Orthorhombic BaPb2S3 from first principles

This crystal was derived from MgPb2S3 (Immm; itself made from PbS by substitution) by replacing Mg by Ba.

How was it computed?
Our DFT code relaxed the cell in r2SCAN, with our DFT code's soft PAW datasets, plane waves to 500 eV, Gaussian smearing of 0.1 eV. That geometry also served for the hybrid HSE06 (our DFT code). A copy was also relaxed with PBEsol (our DFT code).

Computing times, on virtual CPUs of a shared AMD EPYC server
Method | k-points | One run
r2SCAN (our DFT code) | 10×10×10 | 3 min on 1 CPU
r2SCAN (GPAW) | 10×10×10 | not given
PBEsol (our DFT code) | 10×10×10 | 75 s on 1 CPU
r2SCAN+rVV10+SOC (our DFT code) | 10×10×10 | 2 min on 6 CPUs
r2SCANh (our DFT code) | 6×6×6 | 60 s on 4 CPUs
HSE06 (our DFT code) | 10×10×10 | 42 s on 16 CPUs
One run is the wall time to compute the 6-atom cell from scratch, at fixed geometry with those k-points, plus any analysis of its bands, orbitals and charges, which differs between methods.

Spin-orbit coupling is left out of the properties listed below, though the crystal holds Pb. The formation energy's elemental references include the S8 molecule.

Where are the atoms?
The crystal is orthorhombic (Immm). Its primitive cell in JSON:
{"lattice_angstrom": [[-4.323, 0.0, 0.0], [0.0, 6.1378, 0.0], [2.1615, -3.0689, -6.5075]], "species": ["Ba", "S", "S", "S", "Pb", "Pb"], "fractional": [[0.0, 0.0, 0.0], [0.676, 0.176, 0.352], [0.0, 0.5, 0.0], [0.324, 0.824, 0.648], [0.3329, 0.3329, 0.6658], [0.6671, 0.6671, 0.3342]]}

What does the calculation predict?
Property | r2SCAN | HSE06 | PBEsol
Band gap (eV) | 1.93 | 2.21 | 1.50
Formation energy (eV/atom) | −1.268 | n/a | −1.090
Volume per atom (Å³) | 28.78 | n/a | 27.67
Bulk modulus (GPa) | n/a | n/a | 55
Shear modulus (GPa) | n/a | n/a | 16

In r2SCAN the gap is indirect; the valence edge is mainly S p and Pb s; the conduction edge is mainly Pb p. Local-orbital BLYP in the program SIESTA disagrees on the volume per atom, giving 31.08 Å³.

What is known of its stability?
At 0 K, PBEsol finds a vibration that is very soft or unstable.